Relaxed structures: MoN

One point defect at a time was put into MoN: N vacancy; Mo vacancy; O interstitial. The perfect cell has 36 atoms. Its lattice was held, and the atoms relaxed.

MoN (P3m1), relaxed in PBEsol (VASP):
{"group": "P3m1", "cell": {"a": 2.846, "c": 2.827}, "sites": [["Mo", "1a", 0, 0, 0.9994], ["N", "1b", "1/3", "2/3", 0.5006]]}

A neutral N vacancy in MoN (P3m1), 36-atom cell, relaxed in PBEsol (VASP):
{"group": "R3m", "cell": {"a": 8.537, "c": 16.963}, "sites": [["Mo", "9b", 0.1095, 0.5547, 0.0557], ["Mo", "9b", 0.1102, 0.5551, 0.2226], ["Mo", "9b", 0.1109, 0.2217, 0.7229], ["Mo", "9b", 0.1109, 0.2217, 0.2218], ["Mo", "9b", 0.1109, 0.5554, 0.5552], ["Mo", "9b", 0.1109, 0.5555, 0.7219], ["N", "3a", 0, 0, 0.1375], ["N", "3a", 0, 0, 0.3052], ["N", "3a", 0, 0, 0.4729], ["N", "3a", 0, 0, 0.6425], ["N", "3a", 0, 0, 0.9682], ["N", "18c", 0.001, 0.3339, 0.3056], ["N", "18c", 0.0017, 0.3314, 0.8057]]}

A neutral Mo vacancy in MoN (P3m1), 36-atom cell, relaxed in PBEsol (VASP):
{"group": "R3m", "cell": {"a": 8.537, "c": 16.963}, "sites": [["Mo", "3a", 0, 0, 0.1618], ["Mo", "3a", 0, 0, 0.3316], ["Mo", "3a", 0, 0, 0.4992], ["Mo", "3a", 0, 0, 0.6685], ["Mo", "3a", 0, 0, 0.8398], ["Mo", "18c", 0.0004, 0.3326, 0.6665], ["Mo", "18c", 0.0014, 0.3341, 0.4999], ["N", "9b", 0.2198, 0.1099, 0.751], ["N", "9b", 0.2204, 0.4408, 0.5807], ["N", "9b", 0.2205, 0.1103, 0.5816], ["N", "9b", 0.2206, 0.4412, 0.754], ["N", "9b", 0.2211, 0.4423, 0.918], ["N", "9b", 0.2213, 0.4425, 0.0815]]}

A neutral O interstitial in MoN (P3m1), 36-atom cell, relaxed in PBEsol (VASP):
37
Lattice="-2.4646 4.2687 5.6545 -4.9291 0 -5.6545 -2.4646 -4.2687 5.6545" pbc="T T T"
Mo -4.928 0.001 -2.797
N -6.545 2.801 -1.699
N -6.468 -2.928 -1.468
N -1.622 -0.13 -1.468
N -4.126 -1.389 -1.387
N -6.601 0.055 -1.296
N -4.138 1.477 -1.296
Mo -7.252 4.026 -0.213
Mo -4.945 0.031 0.024
Mo -5.02 -2.811 0.105
Mo -2.447 -1.326 0.105
Mo -7.412 1.503 0.105
Mo -4.987 2.903 0.105
N -4.13 -1.382 1.443
N -6.575 0.024 1.516
N -4.125 1.439 1.516
N -6.585 2.87 1.492
N -6.385 -2.868 1.743
N -1.715 -0.172 1.743
Mo -4.948 0.036 2.847
Mo -7.298 -1.43 2.873
Mo -2.504 1.338 2.873
Mo -7.382 1.434 2.893
Mo -4.943 2.842 2.893
Mo -4.859 -2.868 2.981
Mo -2.478 -1.494 2.981
N -4.156 -1.336 4.251
N -6.611 0.036 4.283
N -4.117 1.476 4.283
Mo -5.017 0.155 5.613
Mo -5.083 -2.676 5.741
Mo -2.532 -1.204 5.741
O -3.221 -2.956 5.924
N -4.245 -1.183 6.919
N -6.605 0.025 7.112
N -4.11 1.465 7.112
Mo -4.925 -0.005 8.419
